Ru2IrSi3 (P4/mmm)

The starting structure is that of RuSi (Pm-3m), with 1/3 of the Ru replaced by Ir in one ordered arrangement.

How was it computed?
r2SCAN: meta-GGA DFT (our DFT code), gave the structure
HSE06: hybrid DFT (our DFT code), at the r2SCAN geometry
PBEsol: plane-wave DFT (our DFT code), relaxed for itself
PET-OMAD-S: machine-learned potential, relaxed for itself

Computing times, on virtual CPUs of a shared AMD EPYC server
Method | k-points | One run
r2SCAN (our DFT code) | 12×12×4 | 35 s on 1 CPU
r2SCAN (VASP) | 12×12×4 | not given
PBEsol (our DFT code) | 12×12×4 | 28 s on 1 CPU
TM (VASP) | 12×12×4 | not given
r2SCAN+SOC (our DFT code) | 12×12×4 | 56 s on 1 CPU
HSE06 (our DFT code) | 11×11×4 | 36 s on 4 CPUs
HSEsol (our DFT code) | 11×11×4 | 34 s on 4 CPUs
PET-OMAD-S | n/a | under 1 s on 1 CPU
PBEsol+DMFT (w2dynamics) | 12×12×4 | not given
One run is the wall time to compute the 6-atom cell from scratch, at fixed geometry with those k-points, plus any analysis of its bands, orbitals and charges, which differs between methods. DMFT's k-points and times are for primitive cells, which can have fewer atoms, and one run covers its bands and all the iterations of its loop.

HSE06 tends to make a metal's bands too wide and its moments too large, so a GGA is often nearer to measurement. The density of states is a broadened average over interpolated bands, and can be 20% or more from the value at the Fermi level itself.

Where are the atoms?
{"space_group": "P4/mmm (No. 123)", "abc_angstrom": [2.957, 2.957, 8.698], "angles": [90, 90, 90], "sites": [["Si", "1c", 0.5, 0.5, 0], ["Si", "2h", 0.5, 0.5, 0.3293], ["Ru", "2g", 0, 0, 0.1673], ["Ir", "1b", 0, 0, 0.5]]}

What does the calculation predict?
Formation energy (eV/atom): r2SCAN gives −0.505, PBEsol gives −0.588, PET-OMAD-S gives −0.616
Volume per atom (Å³): r2SCAN gives 12.67, PBEsol gives 12.62, PET-OMAD-S gives 12.57
Bulk modulus (GPa): PBEsol gives 276, PET-OMAD-S gives 257
Density of states at E_F (states/eV per atom): r2SCAN gives 0.48, HSE06 gives 0.31, PBEsol gives 0.52
Shear modulus (GPa): PBEsol gives 70, PET-OMAD-S gives 89
Highest phonon at Γ (cm⁻¹): PBEsol gives 435, PET-OMAD-S gives 436

It has no band gap in r2SCAN, and the states at the Fermi level are mainly Ir d and Ru d. It has none in HSE06 or HSEsol either. Dynamical mean-field theory (PBEsol+DMFT in w2dynamics; U = 4.7 eV and J = 0.62 eV on Ru d) describes the paramagnet at 600 K. Such results depend on U and J. The paramagnet is a Fermi liquid. It has a mass enhancement of 1.0 and no large unscreened d moment.

What is known of its stability?
At 0 K, PBEsol finds no imaginary vibration at the zone centre.